Relaxed structures: HfWTi2O8

One point defect at a time was put into HfWTi2O8: Hf-on-Ti antisite (site 1 of 2); Ti vacancy (site 2 of 2). The perfect cell has 24 atoms. Its lattice was held, and the atoms relaxed.

A neutral Hf-on-Ti antisite (site 1 of 2) in HfWTi2O8 (Cmm2), 24-atom cell, spin-polarized, relaxed in PBEsol:
24
Lattice="0 6.5952 0 6.7055 0 0 -3.3527 -3.2976 -6.0415" pbc="T T T"
O -1.273 0 -6.023
O 1.273 0 -6.023
Hf 3.353 0 -5.978
O -2.076 3.298 -5.994
O 2.076 3.298 -5.994
O 0 -1.934 -4.545
O 0 1.934 -4.545
W 3.353 3.298 -4.537
O 3.353 -1.359 -4.438
W 0 0 -4.419
O 3.353 1.359 -4.438
O -1.422 0 -3.096
O 1.422 0 -3.096
O 2.048 3.298 -3.051
O 4.658 3.298 -3.051
Ti 3.353 0 -2.957
Hf 0 3.298 -2.976
Ti 0 0 -1.711
O 3.353 1.343 -1.583
O 3.353 5.252 -1.583
O 0 1.939 -1.482
Ti 3.353 3.298 -1.505
O 0 4.656 -1.482
Hf 3.353 0 -0.075
